Computed properties of AgAlTe2 (P21/c)

AgAlTe2 was derived from AgGaTe2 (P21/c) by replacing Ga by Al.

Method
VASP relaxed the cell in HSE06, with PBE PAW potentials (Al, Ag, Te_GW), a 450 eV cutoff, Gaussian smearing of 0.02 eV, 25% exact exchange screened at 0.2 1/Å, and energies, forces and stresses corrected to twice the k-points along each axis by r2SCAN's change. A copy was also relaxed with r2SCAN (VASP) and the machine-learned potential PET-OMat-S.

Computing times, on virtual CPUs of a shared Intel Xeon server
Method | k-points | One run
HSE06 (VASP) | 2×2×2 | 4.7 min on 16 CPUs
r2SCAN (VASP) | 3×3×4 | 4.2 min on 4 CPUs
r2SCAN-L (VASP) | 3×3×4 | 27 min on 2 CPUs
HSE12 (VASP) | 2×2×2 | 3.4 min on 16 CPUs
PET-OMat-S | n/a | under 1 s on 1 CPU
One run is the wall time to compute the 16-atom cell from scratch, at fixed geometry with those k-points, plus any analysis of its bands, orbitals and charges, which differs between methods. Semilocal runs correct the energies, forces and stresses of HSE06 (VASP) for a coarse k-mesh, and a single run's time leaves them out.

Spin-orbit coupling is left out of the properties listed below, though the crystal holds Te. The HSE06 k-mesh is coarse, which can put its gap about 0.05 eV off.

Structure
data_AgAlTe2
_symmetry_space_group_name_H-M 'P21/c'
_symmetry_Int_Tables_number 14
_cell_length_a 8.395
_cell_length_b 8.399
_cell_length_c 7.565
_cell_angle_alpha 90
_cell_angle_beta 114.23
_cell_angle_gamma 90
loop_
_atom_site_label
_atom_site_fract_x
_atom_site_fract_y
_atom_site_fract_z
Al1 0.3364 0.3664 0.4986
Ag1 0.864 0.3799 0.0896
Te1 0.1635 0.1607 0.2232
Te2 0.6776 0.1357 0.1832

Properties
Property | Method and value
Band gap (eV) | HSE06 gives 1.97, r2SCAN gives 1.47
Formation energy (eV/atom) | HSE06 gives −0.445, r2SCAN gives −0.386, PET-OMat-S gives −0.321
Volume per atom (Å³) | HSE06 gives 30.40, r2SCAN gives 30.09, PET-OMat-S gives 30.94
Bulk modulus (GPa) | PET-OMat-S gives 33

In HSE06 the conduction edge is mainly Te s, Ag s and Al s. PBEsol in the program VASP disagrees on the band gap, giving 0.90 eV.

Experiment
A sample of this composition has been made, with a cell that fits I-42d (quoted by Yuan et al., 2023).

Stability
At 0 K, PET-OMat-S finds no imaginary vibration at the zone centre.